Trigonal PbB2VO6 from first principles

This crystal was modelled from PbB2SnO6 (R-3; itself made from InBO3 by substitution) by replacing Sn by V.

How was it computed?
The DFT code relaxed the cell in PBEsol, with the DFT code's soft PAW datasets, plane waves to 420 eV, Gaussian smearing of 0.1 eV. A copy was also relaxed with the machine-learned potential MACE-MPA-0.

Computing times, on virtual CPUs of a shared Intel Xeon (Granite Rapids) server
Method | k-points | One run
PBEsol | 8×8×8 | 2.6 min on 2 CPUs
MACE-MPA-0 | n/a | under 1 s on 1 CPU
One run is the wall time to compute the 10-atom cell from scratch, at fixed geometry with those k-points, plus any analysis of its bands, orbitals and charges, which differs between methods.

The density of states is a broadened average over interpolated bands, and can be 20% or more from the value at the Fermi level itself. PBEsol often misses the gap of magnetic compounds like this one. Bulk PbB2VO6 was computed with parallel spins. At its relaxed geometry under PBEsol, the lower of two antiparallel starts ends within 15 meV per magnetic atom, so the true order is left open.

Where are the atoms?
The crystal is trigonal (R-3). Its primitive cell in fractional coordinates:
a, b, c = 4.899, 4.899, 6.026 Å; α, β, γ = 113.98°, 113.98°, 60°
B 0.2332 0.2332 0.6997
B 0.7668 0.7668 0.3003
O 0.0739 0.6905 0.2911
O 0.6905 0.5267 0.2911
O 0.5267 0.0739 0.2911
O 0.9261 0.3095 0.7089
O 0.3095 0.4733 0.7089
O 0.4733 0.9261 0.7089
V 0.5 0.5 0.5
Pb 0 0 0

What is known of its stability?
At 0 K, MACE-MPA-0 finds no imaginary vibration in a supercell of 80 atoms.

What does the calculation predict?
Property | Method and value
Formation energy (eV/atom) | PBEsol gives −2.177
Spin moment per atom (μB) | PBEsol gives 0.10
Volume per atom (Å³) | PBEsol gives 11.06, MACE-MPA-0 gives 11.60
Bulk modulus (GPa) | MACE-MPA-0 gives 97
Density of states at E_F (states/eV per atom) | PBEsol gives 0.47

It has no band gap in PBEsol, and the states at the Fermi level are mainly V d.